Orthorhombic CaCuOS from first principles

The starting structure is that of CaCuO2 (P4/mmm), with 1/2 of the O replaced by S in one ordered arrangement.

VASP relaxed the cell in PBE, with PBE PAW potentials (O, S, Ca_sv, Cu), a 520 eV cutoff, Gaussian smearing of 0.1 eV. That geometry also served for rSCAN (VASP). A copy was also relaxed with the machine-learned potential MACE-MPA-0.

Computing times, on virtual CPUs of a shared server
Method | k-points | One run
PBE (VASP) | 11×9×10 | 2.1 min on 1 CPU
rSCAN (VASP) | 11×9×10 | 4.3 min on 4 CPUs
MACE-MPA-0 | n/a | under 1 s on 1 CPU
One run is the wall time to compute the 4-atom cell from scratch, at fixed geometry with those k-points, plus any analysis of its bands, orbitals and charges, which differs between methods.

A machine-learned potential finds that this structure, once disturbed, distorts and gains at least 194 meV per atom. The density of states is a broadened average over interpolated bands, and can be 20% or more from the value at the Fermi level itself. The orbitals' densities at the program's own Fermi level add up to more than the PBE density of states. Two such values in three are over 10% too low, and some by half. The formation energy's elemental references include the S8 molecule. The Fermi velocity is from interpolated bands, which at times puts it 10 to 20% too low.

data_CaCuOS
_symmetry_space_group_name_H-M 'Pmmm'
_symmetry_Int_Tables_number 47
_cell_length_a 3.695
_cell_length_b 4.061
_cell_length_c 4.474
_cell_angle_alpha 90
_cell_angle_beta 90
_cell_angle_gamma 90
loop_
_atom_site_label
_atom_site_fract_x
_atom_site_fract_y
_atom_site_fract_z
O1 0 0.5 0
S1 0 0 0.5
Ca1 0.5 0.5 0.5
Cu1 0 0 0

Property | Method and value
Formation energy (eV/atom) | PBE gives −1.194
Volume per atom (Å³) | PBE gives 16.78, MACE-MPA-0 gives 16.72
Density of states at E_F (states/eV per atom) | PBE gives 0.25, rSCAN gives 0.22
Mean Fermi velocity (10⁵ m/s) | PBE gives 5.8, rSCAN gives 6.5

It has no band gap in PBE, and the states at the Fermi level are mainly O p and Cu d.

At 0 K, MACE-MPA-0 finds it unstable against strain.